Relaxed structures: Ge2AlTaO6

Sheets with different numbers of (0001) layers were taken from layered Ge2AlTaO6, stacked as in the bulk. Each sheet stands free in vacuum, and its atoms and in-plane lattice relaxed.

A sheet of Ge2AlTaO6 (R3), 1 layer, relaxed in r2SCAN+rVV10 (VASP):
10
Lattice="4.9524 0 0 -2.4762 4.2889 0 0 0 17.1146" pbc="T T F"
Ge 0 2.859 6.492
O 3.276 0.059 7.5
O 0.89 1.422 7.5
O 3.263 2.807 7.5
Ta 0 0 8.556
Al 2.476 1.43 8.556
O 1.677 0.059 9.611
O 4.063 1.422 9.611
O 1.689 2.807 9.611
Ge 0 2.859 10.619

A sheet of Ge2AlTaO6 (R3), 1 layer, relaxed in rev-vdW-DF2 (VASP):
10
Lattice="4.9991 0 0 -2.4996 4.3294 0 0 0 17.1146" pbc="T T F"
Ge 0 2.886 6.482
O 3.315 0.067 7.493
O 0.9 1.425 7.493
O 3.283 2.837 7.493
Ta 0 0 8.556
Al 2.5 1.443 8.556
O 1.684 0.067 9.618
O 4.099 1.425 9.618
O 1.716 2.837 9.618
Ge 0 2.886 10.629

A sheet of Ge2AlTaO6 (R3), 2 layers, relaxed in r2SCAN+rVV10 (VASP):
20
Lattice="4.9524 0 0 -2.4762 4.2889 0 0 0 23.661" pbc="T T F"
Ge 0 2.859 6.487
O 3.277 0.059 7.495
O 0.889 1.421 7.495
O 3.263 2.809 7.495
Al 2.476 1.43 8.546
Ta 0 0 8.554
O 1.679 0.06 9.604
O 4.061 1.424 9.604
O 1.689 2.805 9.604
Ge 0 2.859 10.611
Ge 0 0 13.046
O 0.801 1.487 14.054
O -1.589 2.852 14.054
O 0.788 4.239 14.054
Ta 2.476 1.43 15.111
Al 0 2.859 15.104
O -0.799 1.489 16.163
O 1.586 2.853 16.163
O -0.787 4.236 16.163
Ge 0 0 17.172

A sheet of Ge2AlTaO6 (R3), 2 layers, relaxed in rev-vdW-DF2 (VASP):
20
Lattice="5.0011 0 0 -2.5006 4.3311 0 0 0 23.661" pbc="T T F"
Ge 0 2.887 6.453
O 3.317 0.067 7.463
O 0.9 1.425 7.463
O 3.284 2.839 7.463
Ta 0 0 8.526
Al 2.501 1.444 8.524
O 1.685 0.069 9.587
O 4.098 1.425 9.587
O 1.718 2.837 9.587
Ge 0 2.887 10.598
Ge 0 0 13.06
O 0.817 1.511 14.071
O -1.601 2.868 14.071
O 0.783 4.284 14.071
Ta 2.501 1.444 15.135
Al 0 2.887 15.129
O -0.815 1.511 16.194
O 1.599 2.87 16.194
O -0.784 4.281 16.194
Ge 0 0 17.205
